Relaxed structures: Ti2NbCN2

One point defect at a time was put into Ti2NbCN2: C vacancy; Ti vacancy; C interstitial. The perfect cell has 30 atoms. Its lattice was held, and the atoms relaxed.

Ti2NbCN2 (I4/mmm), relaxed in r2SCAN+rVV10:
{"group": "I4/mmm", "cell": {"a": 3.06, "c": 12.922}, "sites": [["C", "2a", 0, 0, 0], ["N", "4e", 0, 0, 0.3294], ["Nb", "2b", 0, 0, 0.5], ["Ti", "4e", 0, 0, 0.1663]]}

A neutral C vacancy in Ti2NbCN2 (I4/mmm), 30-atom cell, relaxed in r2SCAN:
{"group": "I4/m", "cell": {"a": 6.855, "c": 12.945}, "sites": [["C", "8h", 0.1003, 0.3021, 0.5], ["N", "4e", 0, 0, 0.3303], ["N", "16i", 0.1015, 0.2993, 0.1707], ["Nb", "2b", 0, 0, 0.5], ["Nb", "8h", 0.1047, 0.3065, 0], ["Ti", "4e", 0, 0, 0.1759], ["Ti", "16i", 0.1068, 0.3073, 0.3342]]}

A neutral C vacancy in Ti2NbCN2 (I4/mmm), 30-atom cell, relaxed in PBEsol:
{"group": "I4/m", "cell": {"a": 6.811, "c": 12.85}, "sites": [["C", "8h", 0.1003, 0.3024, 0.5], ["N", "4e", 0, 0, 0.3306], ["N", "16i", 0.1014, 0.2988, 0.1703], ["Nb", "2b", 0, 0, 0.5], ["Nb", "8h", 0.1049, 0.3063, 0], ["Ti", "4e", 0, 0, 0.1758], ["Ti", "16i", 0.105, 0.3065, 0.3336]]}

A neutral C vacancy in Ti2NbCN2 (I4/mmm), 30-atom cell, relaxed in r2SCAN+rVV10:
{"group": "I4/m", "cell": {"a": 6.843, "c": 12.922}, "sites": [["C", "8h", 0.1, 0.3021, 0.5], ["N", "4e", 0, 0, 0.3303], ["N", "16i", 0.1015, 0.2993, 0.1707], ["Nb", "2b", 0, 0, 0.5], ["Nb", "8h", 0.1044, 0.3059, 0], ["Ti", "4e", 0, 0, 0.1755], ["Ti", "16i", 0.1065, 0.3071, 0.3341]]}

A neutral Ti vacancy in Ti2NbCN2 (I4/mmm), 30-atom cell, relaxed in r2SCAN:
{"group": "I4", "cell": {"a": 6.855, "c": 12.945}, "sites": [["C", "2a", 0, 0, 0.8062], ["C", "8c", 0.0994, 0.2995, 0.3003], ["N", "2a", 0, 0, 0.1293], ["N", "2a", 0, 0, 0.4654], ["N", "8c", 0.1016, 0.2984, 0.9698], ["N", "8c", 0.1031, 0.3145, 0.6298], ["Nb", "2a", 0, 0, 0.2919], ["Nb", "8c", 0.0978, 0.297, 0.7974], ["Ti", "2a", 0, 0, 0.9737], ["Ti", "8c", 0.094, 0.2901, 0.4706], ["Ti", "8c", 0.1211, 0.3088, 0.1321]]}

A neutral Ti vacancy in Ti2NbCN2 (I4/mmm), 30-atom cell, relaxed in PBEsol:
{"group": "I4", "cell": {"a": 6.811, "c": 12.85}, "sites": [["C", "2a", 0, 0, 0.8049], ["C", "8c", 0.0996, 0.2996, 0.3003], ["N", "2a", 0, 0, 0.1294], ["N", "2a", 0, 0, 0.4663], ["N", "8c", 0.1011, 0.2985, 0.9696], ["N", "8c", 0.1025, 0.3133, 0.63], ["Nb", "2a", 0, 0, 0.293], ["Nb", "8c", 0.0982, 0.2976, 0.7977], ["Ti", "2a", 0, 0, 0.9727], ["Ti", "8c", 0.0943, 0.291, 0.4706], ["Ti", "8c", 0.1188, 0.3073, 0.1318]]}

A neutral Ti vacancy in Ti2NbCN2 (I4/mmm), 30-atom cell, relaxed in r2SCAN+rVV10:
{"group": "I4", "cell": {"a": 6.843, "c": 12.922}, "sites": [["C", "2a", 0, 0, 0.8059], ["C", "8c", 0.0993, 0.2995, 0.3004], ["N", "2a", 0, 0, 0.1293], ["N", "2a", 0, 0, 0.4657], ["N", "8c", 0.1013, 0.2983, 0.9698], ["N", "8c", 0.103, 0.3142, 0.6297], ["Nb", "2a", 0, 0, 0.2921], ["Nb", "8c", 0.0978, 0.297, 0.7973], ["Ti", "2a", 0, 0, 0.9735], ["Ti", "8c", 0.0942, 0.2903, 0.4707], ["Ti", "8c", 0.121, 0.3086, 0.1321]]}

A neutral C interstitial in Ti2NbCN2 (I4/mmm), 30-atom cell, relaxed in r2SCAN:
31
Lattice="-6.1317 3.0658 0 -3.0658 -6.1317 0 4.5987 1.5329 6.4724" pbc="T T T"
Nb -4.608 -1.51 0.033
C -3.074 0.032 0.002
Ti -6.128 -2.99 2.124
Ti -6.281 0.008 2.111
Ti -2.901 -0.007 2.129
Ti 0.017 0.104 2.101
C -4.607 1.724 2.1
N -1.541 -4.565 2.184
Ti -3.115 -3.096 2.153
N -4.564 -1.678 2.152
N -1.525 -1.521 2.179
N -1.546 1.564 2.193
N -4.592 0.581 2.791
N -3.074 -3.029 4.227
N -0.139 -3.099 4.323
Ti -4.648 -1.476 4.279
Ti -1.487 -1.526 4.321
Ti 1.534 -1.356 4.342
N -2.902 -0.024 4.324
N -0.006 0.038 4.259
Ti -1.508 1.527 4.317
Ti 1.495 1.556 4.331
N -3.057 3.123 4.253
Nb 0.003 -3.053 6.448
C -4.606 -1.49 6.413
Nb -3.069 0.033 6.417
Nb 3.083 0.025 6.445
Nb -0.014 3.144 6.393
C -1.527 -1.502 6.45
C 1.531 -1.493 6.459
C -1.528 1.561 6.457

A neutral C interstitial in Ti2NbCN2 (I4/mmm), 30-atom cell, relaxed in PBEsol:
31
Lattice="-6.0917 3.0458 0 -3.0458 -6.0917 0 4.5688 1.5229 6.425" pbc="T T T"
Nb -4.577 -1.498 0.024
Ti -3.086 -3.072 2.136
Ti -6.088 -2.978 2.116
N -4.541 -1.66 2.125
Ti -6.243 -0.005 2.093
Ti -2.881 -0.006 2.109
Ti 0.011 0.093 2.096
C -4.574 1.675 2.098
N -1.538 -4.544 2.164
N -1.511 -1.512 2.157
N -1.531 1.558 2.17
N -4.564 0.542 2.809
N -3.057 -2.999 4.198
Ti -4.613 -1.441 4.233
N -0.007 0.042 4.229
N -3.031 3.113 4.222
N -0.147 -3.067 4.292
Ti -1.477 -1.513 4.279
Ti 1.527 -1.345 4.328
N -2.878 -0.012 4.293
Ti -1.501 1.526 4.275
Ti 1.484 1.548 4.286
Nb -0.013 3.114 6.346
Nb 0.001 -3.028 6.403
C -4.574 -1.479 6.364
C -1.519 -1.494 6.404
C 1.522 -1.483 6.42
Nb -3.046 0.032 6.378
Nb 3.062 0.031 6.395
C -1.521 1.553 6.403
C 1.516 1.556 6.42

A neutral C interstitial in Ti2NbCN2 (I4/mmm), 30-atom cell, relaxed in r2SCAN+rVV10:
31
Lattice="-6.1209 3.0604 0 -3.0604 -6.1209 0 4.5906 1.5302 6.4612" pbc="T T T"
Nb -4.6 -1.506 0.03
C -3.069 0.033 0.001
Ti -3.106 -3.089 2.149
Ti -6.117 -2.987 2.122
N -4.556 -1.672 2.148
Ti -6.268 0.005 2.105
Ti -2.9 -0.006 2.123
Ti 0.015 0.101 2.099
C -4.597 1.716 2.097
N -1.54 -4.559 2.181
N -1.522 -1.518 2.175
N -1.543 1.562 2.189
N -4.586 0.575 2.794
N -3.069 -3.022 4.219
N -3.05 3.119 4.245
N -0.14 -3.091 4.316
Ti -4.638 -1.467 4.27
Ti -1.483 -1.523 4.31
Ti 1.532 -1.356 4.338
N -2.897 -0.022 4.316
N -0.007 0.038 4.25
Ti -1.508 1.527 4.308
Ti 1.493 1.552 4.321
Nb 0.004 -3.047 6.439
C -4.598 -1.488 6.402
C -1.524 -1.5 6.439
C 1.528 -1.49 6.449
Nb -3.064 0.032 6.409
Nb 3.079 0.026 6.434
C -1.525 1.558 6.444
Nb -0.014 3.139 6.382
